Relaxed structures: ZnS

Biaxial strain was applied to ZnS in the (0001) plane. Positive strain is tensile. The atoms and the rest of the lattice relaxed, so that the only stress is the imposed one.

ZnS (P63mc), -1.6% biaxial strain in the (0001) plane, relaxed in LDA (CP2K):
{"group": "P6_3mc", "cell": {"a": 3.692, "c": 31.016}, "sites": [["S", "2a", 0, 0, 0.0743], ["S", "2a", 0, 0, 0.2745], ["S", "2b", "1/3", "2/3", 0.1745], ["S", "2b", "1/3", "2/3", 0.4744], ["S", "2b", "1/3", "2/3", 0.8744], ["Zn", "2a", 0, 0, 0.0005], ["Zn", "2a", 0, 0, 0.2007], ["Zn", "2b", "1/3", "2/3", 0.1005], ["Zn", "2b", "1/3", "2/3", 0.4005], ["Zn", "2b", "1/3", "2/3", 0.8006]]}

ZnS (P63mc), -2.4% biaxial strain in the (0001) plane, relaxed in r2SCAN (our DFT code):
{"group": "P6_3mc", "cell": {"a": 3.718, "c": 31.611}, "sites": [["S", "2a", 0, 0, 0.0742], ["S", "2a", 0, 0, 0.2743], ["S", "2b", "1/3", "2/3", 0.1743], ["S", "2b", "1/3", "2/3", 0.4742], ["S", "2b", "1/3", "2/3", 0.8742], ["Zn", "2a", 0, 0, 0.0007], ["Zn", "2a", 0, 0, 0.2008], ["Zn", "2b", "1/3", "2/3", 0.1007], ["Zn", "2b", "1/3", "2/3", 0.4007], ["Zn", "2b", "1/3", "2/3", 0.8008]]}

ZnS (P63mc), -2.4% biaxial strain in the (0001) plane, relaxed in r2SCAN+D3(BJ)-ATM (our DFT code):
{"group": "P6_3mc", "cell": {"a": 3.705, "c": 31.508}, "sites": [["S", "2a", 0, 0, 0.0741], ["S", "2a", 0, 0, 0.2743], ["S", "2b", "1/3", "2/3", 0.1743], ["S", "2b", "1/3", "2/3", 0.4742], ["S", "2b", "1/3", "2/3", 0.8742], ["Zn", "2a", 0, 0, 0.0007], ["Zn", "2a", 0, 0, 0.2009], ["Zn", "2b", "1/3", "2/3", 0.1008], ["Zn", "2b", "1/3", "2/3", 0.4008], ["Zn", "2b", "1/3", "2/3", 0.8008]]}

ZnS (P63mc), -2.4% biaxial strain in the (0001) plane, relaxed in LDA (CP2K):
{"group": "P6_3mc", "cell": {"a": 3.662, "c": 31.188}, "sites": [["S", "2a", 0, 0, 0.0741], ["S", "2a", 0, 0, 0.2742], ["S", "2b", "1/3", "2/3", 0.1742], ["S", "2b", "1/3", "2/3", 0.4741], ["S", "2b", "1/3", "2/3", 0.8742], ["Zn", "2a", 0, 0, 0.0008], ["Zn", "2a", 0, 0, 0.2009], ["Zn", "2b", "1/3", "2/3", 0.1008], ["Zn", "2b", "1/3", "2/3", 0.4008], ["Zn", "2b", "1/3", "2/3", 0.8008]]}

ZnS (P63mc), -2.4% biaxial strain in the (0001) plane, other dimensions held, relaxed in r2SCAN (our DFT code):
{"group": "P6_3mc", "cell": {"a": 3.718, "c": 31.136}, "sites": [["S", "2a", 0, 0, 0.0744], ["S", "2a", 0, 0, 0.2746], ["S", "2b", "1/3", "2/3", 0.1746], ["S", "2b", "1/3", "2/3", 0.4745], ["S", "2b", "1/3", "2/3", 0.8745], ["Zn", "2a", 0, 0, 0.0004], ["Zn", "2a", 0, 0, 0.2006], ["Zn", "2b", "1/3", "2/3", 0.1005], ["Zn", "2b", "1/3", "2/3", 0.4005], ["Zn", "2b", "1/3", "2/3", 0.8005]]}

ZnS (P63mc), -2.4% biaxial strain in the (0001) plane, other dimensions held, relaxed in LDA (CP2K):
{"group": "P6_3mc", "cell": {"a": 3.662, "c": 30.68}, "sites": [["S", "2a", 0, 0, 0.0743], ["S", "2a", 0, 0, 0.2745], ["S", "2b", "1/3", "2/3", 0.1745], ["S", "2b", "1/3", "2/3", 0.4744], ["S", "2b", "1/3", "2/3", 0.8745], ["Zn", "2a", 0, 0, 0.0004], ["Zn", "2a", 0, 0, 0.2007], ["Zn", "2b", "1/3", "2/3", 0.1005], ["Zn", "2b", "1/3", "2/3", 0.4005], ["Zn", "2b", "1/3", "2/3", 0.8006]]}
